Relaxed structures from a DFT study of Ge on S's site in CdS (F-43m)

They can include metastable forms and reference structures, such as a clean host or a free molecule. Learned potentials proposed many of the starting structures, and made any amorphous part.

A periodic cell (Cd27GeS26, charge -1, net moment 1 μB), relaxed in DD-RSH-CAM:
54
Lattice="-8.8163 0 8.8163 0 8.8163 8.8163 -8.8163 8.8163 0" pbc="T T T"
Cd -2.94 5.859 2.946
Cd -11.693 8.849 2.92
Cd -5.879 8.762 2.982
S -4.397 4.372 4.413
S -10.228 10.353 4.355
S -7.363 7.271 4.467
Cd -8.812 8.847 5.831
Cd -11.752 5.89 5.877
Cd -5.856 5.857 5.874
Cd -0.023 5.856 5.875
Cd -14.696 8.846 5.918
Cd -2.937 8.794 5.877
Cd -11.756 11.702 5.873
S -7.398 4.468 7.301
S -10.313 7.412 7.33
S -7.339 10.282 7.346
S -10.294 13.186 7.338
S -4.408 7.32 7.351
S -13.278 10.352 7.396
Cd -11.72 2.921 8.8
Cd -14.68 5.885 8.811
Cd -8.851 5.933 8.785
Cd -11.813 8.848 8.829
Cd -5.869 8.815 8.81
Cd -8.811 11.754 8.82
Cd -11.753 14.673 8.802
Cd -8.809 17.573 8.767
Cd -5.989 3.098 8.896
S -10.308 4.455 10.252
S -13.185 7.291 10.289
S -7.343 7.347 10.287
Ge -16.164 10.153 10.284
S -10.287 10.281 10.291
S -4.401 10.283 10.28
S -7.344 13.218 10.285
S -13.193 13.27 10.324
S -10.323 16.105 10.278
Cd -8.694 3.099 11.677
Cd -5.879 11.755 11.748
Cd -8.82 8.814 11.761
Cd -11.779 11.738 11.774
Cd -8.829 14.701 11.756
Cd -14.652 14.752 11.786
S -10.283 7.322 13.218
S -7.348 10.283 13.225
S -10.296 13.212 13.227
S -13.186 16.229 13.243
S -13.187 10.252 13.264
S -16.1 13.286 13.273
Cd -14.662 11.742 14.683
Cd -8.839 11.74 14.708
S -10.316 10.249 16.124
S -16.141 16.085 16.098
S -13.203 13.212 16.165

A periodic cell (Cd27GeS26, charge -2), relaxed in DD-RSH-CAM:
54
Lattice="-8.8163 0 8.8163 0 8.8163 8.8163 -8.8163 8.8163 0" pbc="T T T"
Cd -5.874 2.948 2.94
Cd -11.73 8.811 2.946
Cd -8.828 5.898 2.953
S -4.406 4.417 4.406
S -7.353 7.311 4.435
S -10.334 10.274 4.459
Cd -8.811 2.937 5.925
Cd -2.935 2.962 5.873
Cd -5.88 5.901 5.87
Cd -14.685 8.812 5.903
Cd -8.822 8.81 5.85
S -7.328 4.448 7.302
S -4.4 7.356 7.338
S -13.166 10.274 7.292
S -7.349 10.28 7.343
S -10.281 13.233 7.346
S -10.274 7.329 7.353
Cd -11.708 2.938 8.818
Cd -8.809 5.833 8.819
Cd -14.678 5.899 8.802
Cd -2.932 5.902 8.812
Cd -11.777 8.81 8.806
Cd -5.874 8.82 8.812
Cd -14.692 11.736 8.824
Cd -8.817 11.763 8.813
Cd -17.574 8.846 8.879
S -10.328 4.45 10.299
S -13.191 7.31 10.275
S -7.343 7.34 10.286
S -10.286 10.281 10.281
S -4.403 10.28 10.29
Ge -16.163 10.353 10.278
S -7.345 13.224 10.285
S -13.171 13.269 10.276
S -10.317 16.122 10.298
Cd -14.756 8.851 11.688
Cd -17.62 11.736 11.746
Cd -11.757 5.902 11.751
Cd -8.817 8.821 11.755
Cd -11.796 11.756 11.755
Cd -14.694 14.654 11.751
S -10.29 7.356 13.23
S -13.208 10.27 13.238
S -7.339 10.281 13.227
S -10.281 13.195 13.228
S -13.227 16.147 13.221
S -16.17 13.267 13.271
Cd -14.692 11.755 14.649
Cd -8.812 5.902 14.697
Cd -11.755 8.861 14.691
Cd -11.752 14.685 14.695
S -10.299 10.267 16.148
S -16.151 16.126 16.133
S -13.22 13.196 16.164

A periodic cell (Cd27GeS26, charge +2, net moment 2 μB), relaxed in DD-RSH-CAM:
54
Lattice="-8.8163 0 8.8163 0 8.8163 8.8163 -8.8163 8.8163 0" pbc="T T T"
Cd -2.941 5.749 2.975
Cd -0.369 3.15 3.29
S -7.357 7.463 4.297
S -4.48 4.342 4.454
S -10.438 10.251 4.555
Cd -5.879 6.03 5.76
Cd -8.798 8.819 5.902
Cd -5.864 11.671 5.891
Cd -8.869 14.56 5.864
Cd -3.071 2.967 5.998
S -7.464 4.616 7.189
S -10.322 7.354 7.308
S -4.402 7.351 7.335
S -7.349 10.256 7.364
S -10.342 13.156 7.41
S -13.552 10.142 7.671
Cd -5.83 3.789 8.767
Cd -8.901 5.955 8.838
Cd -2.828 6.03 8.81
Cd -5.893 8.787 8.824
Cd -8.826 11.694 8.843
Cd -2.965 11.672 8.788
Cd -5.866 14.536 8.786
Cd -11.714 8.716 8.882
Ge -15.214 9.98 9.328
S -10.282 4.321 10.247
S -13.169 7.149 10.245
S -7.362 7.314 10.298
S -10.299 10.222 10.3
S -4.432 10.258 10.281
S -7.362 13.164 10.286
S -10.179 16.282 10.288
S -13.069 13.432 10.401
Cd -2.972 8.82 11.729
Cd -8.782 14.7 11.711
Cd -5.908 5.951 11.836
Cd -14.436 8.679 11.775
Cd -8.847 8.758 11.78
Cd -11.698 11.746 11.753
Cd -5.919 11.698 11.751
S -10.297 7.238 13.225
S -7.366 10.223 13.232
S -13.172 10.279 13.202
S -16.138 13.131 13.208
S -10.249 13.247 13.182
S -13.19 16.169 13.254
Cd -5.948 8.716 14.646
Cd -8.819 11.748 14.63
Cd -11.733 8.78 14.662
Cd -11.745 14.647 14.677
S -10.269 10.279 16.101
S -13.189 13.141 16.115
S -16.138 15.963 16.089
Cd -8.841 8.679 17.362

A periodic cell (Cd27GeS26, charge +1, net moment 3 μB), relaxed in DD-RSH-CAM:
54
Lattice="-8.8163 0 8.8163 0 8.8163 8.8163 -8.8163 8.8163 0" pbc="T T T"
Cd -5.876 2.941 2.934
Cd -2.941 5.884 2.949
Cd -0.162 3.106 3.102
Cd -5.71 8.655 3.104
S -4.407 4.405 4.405
S -7.369 7.328 4.424
S -10.301 10.26 4.427
Cd -2.937 2.961 5.876
Cd -11.754 5.891 5.874
Cd -5.863 5.883 5.873
Cd -0.009 5.882 5.88
Cd -8.81 8.826 5.907
Cd -2.937 8.81 5.877
Cd -5.875 11.758 5.906
S -7.366 4.424 7.323
S -10.285 7.343 7.346
S -4.402 7.34 7.346
S -13.203 10.26 7.327
S -7.339 10.282 7.356
S -10.278 13.218 7.35
Cd -0.164 8.654 8.649
Cd -5.712 3.106 8.65
Cd -8.813 5.904 8.815
Cd -2.931 5.882 8.803
Cd -11.725 8.827 8.82
Cd -5.873 8.815 8.817
Cd -8.809 11.755 8.822
Cd -2.963 11.759 8.814
Cd -5.877 14.671 8.817
S -10.305 4.424 10.263
S -13.207 7.329 10.261
S -7.345 7.346 10.285
Ge -16.163 10.299 10.282
S -10.276 10.283 10.291
S -4.411 10.285 10.281
S -13.2 13.238 10.307
S -7.342 13.218 10.286
S -10.297 16.145 10.31
Cd -2.966 8.828 11.747
Cd -5.877 5.906 11.751
Cd -8.814 8.815 11.756
Cd -11.725 11.759 11.756
Cd -8.81 14.67 11.751
S -10.285 7.34 13.227
S -13.203 10.307 13.243
S -7.347 10.286 13.215
S -16.137 13.239 13.246
S -10.285 13.228 13.229
S -13.221 16.162 13.223
Cd -5.881 8.827 14.66
Cd -8.815 11.758 14.665
S -10.301 10.308 16.144
S -16.134 16.145 16.147
S -13.217 13.229 16.159

A periodic cell (Cd27GeS26, charge +3, net moment 1 μB), relaxed in DD-RSH-CAM:
54
Lattice="-8.8163 0 8.8163 0 8.8163 8.8163 -8.8163 8.8163 0" pbc="T T T"
Cd -5.848 5.822 0.085
Cd -5.831 2.928 2.926
Cd -2.982 6.055 3.197
Cd -5.487 8.584 3.275
Cd -9.089 11.928 3.563
S -4.303 4.353 4.406
S -7.358 7.404 4.351
S -10.382 10.148 4.56
Cd -8.715 3.037 5.68
Cd -5.755 5.984 5.759
Cd -5.891 0.001 5.892
Cd -11.749 5.889 5.886
Cd -8.779 8.766 5.981
Cd -11.808 11.689 6.028
Cd -5.836 11.707 5.997
Cd -8.726 14.651 6.026
S -7.304 4.564 7.136
S -4.306 7.355 7.345
S -10.3 7.308 7.386
S -13.291 10.223 7.449
S -7.321 10.245 7.393
S -10.281 13.183 7.386
Cd -5.907 3.084 8.6
Cd -8.7 5.95 8.736
Cd -11.683 8.843 8.841
Cd -5.846 8.773 8.819
Cd -8.783 11.738 8.847
Cd -3.073 11.708 8.806
Cd -11.865 14.539 8.839
Cd -9.052 17.123 8.85
Ge -8.557 2.222 9.277
S -9.855 3.964 10.098
S -13.126 7.304 10.305
S -7.314 7.315 10.294
S -4.39 10.235 10.3
S -10.253 10.28 10.308
S -13.357 13.096 10.304
S -7.323 13.195 10.323
S -10.466 15.97 10.424
Cd -8.739 8.847 11.715
Cd -11.728 11.759 11.711
Cd -8.788 14.63 11.786
Cd -14.692 14.691 11.768
Cd -11.846 17.59 11.82
S -7.284 10.268 13.207
S -10.332 13.232 13.212
S -10.102 7.334 13.293
S -13.08 10.319 13.35
S -16.075 13.204 13.333
S -13.28 16.117 13.287
Cd -11.613 8.775 14.731
S -13.195 13.243 16.201
S -10.018 10.412 16.292
S -16.1 16.159 16.276

A periodic cell (Cd27GeS26, charge +3, atomic moments summing to 0.5 μB), relaxed in r2SCAN:
54
Lattice="-8.8163 0 8.8163 0 8.8163 8.8163 -8.8163 8.8163 0" pbc="T T T"
Cd -5.847 5.818 0.087
Cd -5.825 2.931 2.92
Cd -2.971 6.048 3.203
Cd -5.465 8.573 3.288
Cd -9.107 11.954 3.584
S -7.355 7.402 4.347
S -4.302 4.347 4.404
S -10.383 10.148 4.567
Cd -8.713 3.046 5.675
Cd -5.737 5.995 5.752
Cd -5.892 0.007 5.892
Cd -11.746 5.892 5.885
Cd -8.775 8.764 5.985
Cd -11.808 11.694 6.036
Cd -5.837 11.698 6
Cd -8.732 14.654 6.033
S -7.302 4.584 7.116
S -4.302 7.358 7.344
S -10.296 7.307 7.389
S -7.325 10.242 7.399
S -10.278 13.181 7.391
S -13.296 10.232 7.453
Cd -5.944 3.087 8.595
Cd -8.701 5.94 8.74
Cd -11.685 8.845 8.842
Cd -5.846 8.767 8.814
Cd -8.784 11.737 8.847
Cd -3.068 11.706 8.795
Cd -11.876 14.531 8.83
Cd -9.066 17.123 8.851
Ge -8.546 2.198 9.293
S -9.856 3.962 10.103
S -13.119 7.293 10.311
S -7.314 7.315 10.288
S -4.39 10.233 10.289
S -10.252 10.278 10.311
S -13.369 13.096 10.295
S -7.327 13.193 10.323
S -10.48 15.957 10.423
Cd -8.737 8.848 11.715
Cd -11.738 11.759 11.702
Cd -8.788 14.63 11.786
Cd -14.695 14.693 11.765
Cd -11.847 17.598 11.818
S -7.281 10.274 13.202
S -10.339 13.229 13.206
S -10.094 7.335 13.29
S -16.072 13.207 13.345
S -13.28 16.12 13.283
S -13.068 10.318 13.358
Cd -11.594 8.779 14.742
S -13.195 13.239 16.194
S -10.017 10.414 16.272
S -16.103 16.16 16.282

A periodic cell (Cd27GeS26, charge +3, atomic moments summing to 0.5 μB), relaxed in r2SCAN:
54
Lattice="-8.8163 0 8.8163 0 8.8163 8.8163 -8.8163 8.8163 0" pbc="T T T"
Cd -3.005 2.978 0.028
Cd -5.773 5.669 0.104
Cd -8.817 5.895 2.926
Cd -5.741 8.614 2.874
Cd -3.001 0.092 2.97
Cd -5.89 2.92 2.991
Cd -2.834 5.764 3.076
Cd -0.24 3.282 3.346
S -7.403 7.447 4.333
S -4.471 4.399 4.509
S -10.331 10.306 4.52
Cd -2.771 3.207 5.843
Cd -5.942 6.043 5.825
Cd -3.108 8.832 5.756
Cd -11.75 5.893 5.886
Cd -8.787 8.847 5.949
Cd -5.877 11.702 5.897
Cd -8.85 14.744 6.038
S -7.488 4.565 7.241
S -10.321 7.387 7.333
S -4.446 7.387 7.356
S -7.349 10.307 7.386
S -10.283 13.278 7.536
S -13.659 10.094 7.786
Cd -5.674 3.595 8.516
Cd -0.525 8.849 8.56
Cd -5.898 8.85 8.85
Cd -8.876 5.987 8.857
Cd -2.979 6.038 8.898
Cd -11.687 8.742 8.936
Cd -8.788 11.718 8.899
Ge -15.446 9.306 9.091
S -10.231 4.348 10.284
S -13.059 7.121 10.325
S -7.386 7.392 10.306
S -10.311 10.284 10.326
S -4.433 10.32 10.304
S -10.281 16.272 10.347
S -7.354 13.196 10.357
S -13.226 13.338 10.372
Cd -5.935 6.002 11.793
Cd -8.869 8.814 11.788
Cd -11.76 11.771 11.755
S -13.345 10.299 13.082
S -7.397 10.285 13.244
S -10.328 13.281 13.171
S -10.268 7.337 13.33
S -13.208 16.193 13.254
S -16.126 13.343 13.382
Cd -5.932 8.799 14.568
Cd -8.856 11.823 14.6
S -10.491 10.428 15.959
S -13.217 13.202 16.107
S -16.023 16.255 16.437
